Relaxed structures: Zr3Pd4P4

In Zr3Pd4P4, one P atom in 12 (8-fold site) was replaced by S, Se or Te. All runs used one cell of 33 atoms, in which the atoms and the lattice relaxed.

Zr3Pd4P4 (Immm), relaxed in r2SCAN:
{"group": "Immm", "cell": {"a": 3.643, "b": 7.473, "c": 12.935}, "sites": [["P", "4h", 0, 0.2103, 0.5], ["P", "4i", 0, 0, 0.2296], ["Pd", "8l", 0, 0.3142, 0.328], ["Zr", "2a", 0, 0, 0], ["Zr", "4j", 0, 0.5, 0.1173]]}

Zr3Pd4P4 (Immm), relaxed in PBEsol:
{"group": "Immm", "cell": {"a": 3.613, "b": 7.386, "c": 12.845}, "sites": [["P", "4h", 0, 0.2075, 0.5], ["P", "4i", 0, 0, 0.2292], ["Pd", "8l", 0, 0.3137, 0.3279], ["Zr", "2a", 0, 0, 0], ["Zr", "4j", 0, 0.5, 0.1166]]}

Zr3Pd4P4 (Immm), relaxed in HSE06:
{"group": "Immm", "cell": {"a": 3.621, "b": 7.456, "c": 12.886}, "sites": [["P", "4h", 0, 0.2075, 0.5], ["P", "4i", 0, 0, 0.2292], ["Pd", "8l", 0, 0.3145, 0.3284], ["Zr", "2a", 0, 0, 0], ["Zr", "4j", 0, 0.5, 0.118]]}

Zr3Pd4P4 (Immm), relaxed in HISS:
{"group": "Immm", "cell": {"a": 3.615, "b": 7.439, "c": 12.863}, "sites": [["P", "4h", 0, 0.2076, 0.5], ["P", "4i", 0, 0, 0.2294], ["Pd", "8l", 0, 0.3142, 0.3285], ["Zr", "2a", 0, 0, 0], ["Zr", "4j", 0, 0.5, 0.1185]]}

S substituting for P (8-fold site) in Zr3Pd4P4 (Immm), 1 in 12, relaxed in r2SCAN:
{"group": "Imm2", "cell": {"a": 10.903, "b": 12.96, "c": 7.497}, "sites": [["P", "2b", 0, 0.5, 0.5303], ["P", "4c", 0.1648, 0, 0.0378], ["P", "4c", 0.1706, 0, 0.6174], ["P", "4d", 0, 0.2319, 0.3341], ["P", "8e", 0.1668, 0.2698, 0.8322], ["Pd", "4d", 0, 0.3187, 0.0241], ["Pd", "4d", 0, 0.334, 0.6541], ["Pd", "8e", 0.1667, 0.1675, 0.1533], ["Pd", "8e", 0.1668, 0.1756, 0.5234], ["S", "2b", 0, 0.5, 0.1024], ["Zr", "2a", 0, 0, 0.3382], ["Zr", "4c", 0.1702, 0.5, 0.8256], ["Zr", "4d", 0, 0.1169, 0.8319], ["Zr", "8e", 0.1697, 0.3817, 0.3359]]}

S substituting for P (8-fold site) in Zr3Pd4P4 (Immm), 1 in 12, relaxed in PBEsol:
{"group": "Imm2", "cell": {"a": 10.804, "b": 12.864, "c": 7.406}, "sites": [["P", "2b", 0, 0.5, 0.5337], ["P", "4c", 0.1657, 0, 0.0388], ["P", "4c", 0.1692, 0, 0.6229], ["P", "4d", 0, 0.2309, 0.3349], ["P", "8e", 0.1668, 0.2699, 0.8324], ["Pd", "4d", 0, 0.3229, 0.0219], ["Pd", "4d", 0, 0.3309, 0.6507], ["Pd", "8e", 0.1663, 0.1702, 0.15], ["Pd", "8e", 0.1673, 0.1737, 0.5218], ["S", "2b", 0, 0.5, 0.114], ["Zr", "2a", 0, 0, 0.3363], ["Zr", "4c", 0.1689, 0.5, 0.8266], ["Zr", "4d", 0, 0.1161, 0.8325], ["Zr", "8e", 0.1685, 0.3828, 0.3357]]}

S substituting for P (8-fold site) in Zr3Pd4P4 (Immm), 1 in 12, relaxed in HSE06:
{"group": "Imm2", "cell": {"a": 10.853, "b": 12.91, "c": 7.466}, "sites": [["P", "2b", 0, 0.5, 0.5293], ["P", "4c", 0.1646, 0, 0.0375], ["P", "4c", 0.1707, 0, 0.622], ["P", "4d", 0, 0.2317, 0.3346], ["P", "8e", 0.1668, 0.2702, 0.8321], ["Pd", "4d", 0, 0.3214, 0.0227], ["Pd", "4d", 0, 0.3333, 0.6524], ["Pd", "8e", 0.1663, 0.1686, 0.1518], ["Pd", "8e", 0.1667, 0.1742, 0.5224], ["S", "2b", 0, 0.5, 0.107], ["Zr", "2a", 0, 0, 0.3382], ["Zr", "4c", 0.1702, 0.5, 0.8262], ["Zr", "4d", 0, 0.1177, 0.8325], ["Zr", "8e", 0.1696, 0.3808, 0.3362]]}

Se substituting for P (8-fold site) in Zr3Pd4P4 (Immm), 1 in 12, relaxed in r2SCAN:
{"group": "Imm2", "cell": {"a": 10.928, "b": 12.989, "c": 7.529}, "sites": [["P", "2b", 0, 0.5, 0.5331], ["P", "4c", 0.1631, 0, 0.0338], ["P", "4c", 0.1714, 0, 0.6156], ["P", "4d", 0, 0.2316, 0.3374], ["P", "8e", 0.1672, 0.2701, 0.8296], ["Pd", "4d", 0, 0.3112, 0.0239], ["Pd", "4d", 0, 0.3338, 0.6551], ["Pd", "8e", 0.1651, 0.1651, 0.1565], ["Pd", "8e", 0.1689, 0.1762, 0.5246], ["Se", "2b", 0, 0.5, 0.1045], ["Zr", "2a", 0, 0, 0.3448], ["Zr", "4c", 0.1732, 0.5, 0.8159], ["Zr", "4d", 0, 0.1165, 0.8289], ["Zr", "8e", 0.1708, 0.3809, 0.3384]]}

Se substituting for P (8-fold site) in Zr3Pd4P4 (Immm), 1 in 12, relaxed in PBEsol:
{"group": "Imm2", "cell": {"a": 10.831, "b": 12.898, "c": 7.436}, "sites": [["P", "2b", 0, 0.5, 0.5337], ["P", "4c", 0.163, 0, 0.0353], ["P", "4c", 0.171, 0, 0.6213], ["P", "4d", 0, 0.2308, 0.3382], ["P", "8e", 0.1671, 0.2702, 0.8301], ["Pd", "4d", 0, 0.3148, 0.022], ["Pd", "4d", 0, 0.3314, 0.6517], ["Pd", "8e", 0.1651, 0.1679, 0.1534], ["Pd", "8e", 0.169, 0.1744, 0.5233], ["Se", "2b", 0, 0.5, 0.1119], ["Zr", "2a", 0, 0, 0.3426], ["Zr", "4c", 0.1719, 0.5, 0.8168], ["Zr", "4d", 0, 0.1157, 0.8295], ["Zr", "8e", 0.1702, 0.3818, 0.3388]]}

Se substituting for P (8-fold site) in Zr3Pd4P4 (Immm), 1 in 12, relaxed in HSE06:
{"group": "Imm2", "cell": {"a": 10.877, "b": 12.942, "c": 7.494}, "sites": [["P", "2b", 0, 0.5, 0.5323], ["P", "4c", 0.1626, 0, 0.0344], ["P", "4c", 0.1718, 0, 0.6205], ["P", "4d", 0, 0.2314, 0.3377], ["P", "8e", 0.1671, 0.2703, 0.8296], ["Pd", "4d", 0, 0.3144, 0.0222], ["Pd", "4d", 0, 0.3329, 0.6532], ["Pd", "8e", 0.1649, 0.1666, 0.1545], ["Pd", "8e", 0.1687, 0.1746, 0.5234], ["Se", "2b", 0, 0.5, 0.1092], ["Zr", "2a", 0, 0, 0.345], ["Zr", "4c", 0.1729, 0.5, 0.8162], ["Zr", "4d", 0, 0.1172, 0.8296], ["Zr", "8e", 0.1708, 0.3801, 0.339]]}

Te substituting for P (8-fold site) in Zr3Pd4P4 (Immm), 1 in 12, relaxed in r2SCAN:
{"group": "Imm2", "cell": {"a": 10.971, "b": 13.026, "c": 7.585}, "sites": [["P", "2b", 0, 0.5, 0.5384], ["P", "4c", 0.1605, 0, 0.0298], ["P", "4c", 0.1716, 0, 0.6157], ["P", "4d", 0, 0.2311, 0.3435], ["P", "8e", 0.1676, 0.2707, 0.8256], ["Pd", "4d", 0, 0.3052, 0.0224], ["Pd", "4d", 0, 0.332, 0.6542], ["Pd", "8e", 0.1619, 0.1631, 0.16], ["Pd", "8e", 0.1722, 0.1759, 0.5254], ["Te", "2b", 0, 0.5, 0.1051], ["Zr", "2a", 0, 0, 0.355], ["Zr", "4c", 0.1765, 0.5, 0.8025], ["Zr", "4d", 0, 0.116, 0.8249], ["Zr", "8e", 0.1731, 0.3795, 0.3429]]}

Te substituting for P (8-fold site) in Zr3Pd4P4 (Immm), 1 in 12, relaxed in PBEsol:
{"group": "Imm2", "cell": {"a": 10.877, "b": 12.934, "c": 7.485}, "sites": [["P", "2b", 0, 0.5, 0.5359], ["P", "4c", 0.1592, 0, 0.0312], ["P", "4c", 0.1727, 0, 0.6214], ["P", "4d", 0, 0.2302, 0.3445], ["P", "8e", 0.1676, 0.2711, 0.8262], ["Pd", "4d", 0, 0.3075, 0.0211], ["Pd", "4d", 0, 0.3308, 0.6515], ["Pd", "8e", 0.1621, 0.1657, 0.1573], ["Pd", "8e", 0.172, 0.1744, 0.5246], ["Te", "2b", 0, 0.5, 0.1084], ["Zr", "2a", 0, 0, 0.3527], ["Zr", "4c", 0.1757, 0.5, 0.8031], ["Zr", "4d", 0, 0.1154, 0.8252], ["Zr", "8e", 0.1727, 0.3803, 0.3437]]}

Te substituting for P (8-fold site) in Zr3Pd4P4 (Immm), 1 in 12, relaxed in HSE06:
{"group": "Imm2", "cell": {"a": 10.922, "b": 12.978, "c": 7.546}, "sites": [["P", "2b", 0, 0.5, 0.5369], ["P", "4c", 0.1595, 0, 0.0306], ["P", "4c", 0.1727, 0, 0.621], ["P", "4d", 0, 0.2306, 0.3439], ["P", "8e", 0.1676, 0.271, 0.8257], ["Pd", "4d", 0, 0.3078, 0.0209], ["Pd", "4d", 0, 0.3316, 0.6528], ["Pd", "8e", 0.1618, 0.1645, 0.158], ["Pd", "8e", 0.1719, 0.1743, 0.5244], ["Te", "2b", 0, 0.5, 0.1078], ["Zr", "2a", 0, 0, 0.3558], ["Zr", "4c", 0.1762, 0.5, 0.8021], ["Zr", "4d", 0, 0.1167, 0.8255], ["Zr", "8e", 0.173, 0.3786, 0.3435]]}

Te substituting for P (8-fold site) in Zr3Pd4P4 (Immm), 1 in 12, relaxed in HISS:
{"group": "Imm2", "cell": {"a": 10.903, "b": 12.955, "c": 7.531}, "sites": [["P", "2b", 0, 0.5, 0.5369], ["P", "4c", 0.1595, 0, 0.0303], ["P", "4c", 0.1727, 0, 0.6208], ["P", "4d", 0, 0.2306, 0.3432], ["P", "8e", 0.1676, 0.2708, 0.8261], ["Pd", "4d", 0, 0.3078, 0.0217], ["Pd", "4d", 0, 0.3319, 0.6532], ["Pd", "8e", 0.1622, 0.1642, 0.1577], ["Pd", "8e", 0.1716, 0.1743, 0.5246], ["Te", "2b", 0, 0.5, 0.1072], ["Zr", "2a", 0, 0, 0.3552], ["Zr", "4c", 0.1764, 0.5, 0.8022], ["Zr", "4d", 0, 0.1171, 0.8255], ["Zr", "8e", 0.1729, 0.3782, 0.3433]]}
